Relaxed structures: TbN

A uniaxial stress strained TbN along [111]. Positive strain is tensile. The atoms and the rest of the lattice relaxed, so that the only stress is the imposed one.

TbN (Fm-3m), -1.6% uniaxial strain along [111], spin-polarized, relaxed in PBE (VASP):
{"group": "R-3m", "cell": {"a": 3.482, "c": 8.365}, "sites": [["N", "3a", 0, 0, 0], ["Tb", "3b", 0, 0, 0.5]]}

TbN (Fm-3m), -0.8% uniaxial strain along [111], spin-polarized, relaxed in PBE (VASP):
{"group": "R-3m", "cell": {"a": 3.476, "c": 8.433}, "sites": [["N", "3a", 0, 0, 0], ["Tb", "3b", 0, 0, 0.5]]}

TbN (Fm-3m), +0.8% uniaxial strain along [111], spin-polarized, relaxed in PBE (VASP):
{"group": "R-3m", "cell": {"a": 3.465, "c": 8.569}, "sites": [["N", "3a", 0, 0, 0], ["Tb", "3b", 0, 0, 0.5]]}

TbN (Fm-3m), +1.6% uniaxial strain along [111], spin-polarized, relaxed in PBE (VASP):
{"group": "R-3m", "cell": {"a": 3.46, "c": 8.637}, "sites": [["N", "3a", 0, 0, 0], ["Tb", "3b", 0, 0, 0.5]]}

TbN (Fm-3m), +1.6% uniaxial strain along [111], other dimensions held, spin-polarized, relaxed in PBE (VASP):
{"group": "R-3m", "cell": {"a": 3.471, "c": 8.637}, "sites": [["N", "3a", 0, 0, 0], ["Tb", "3b", 0, 0, 0.5]]}
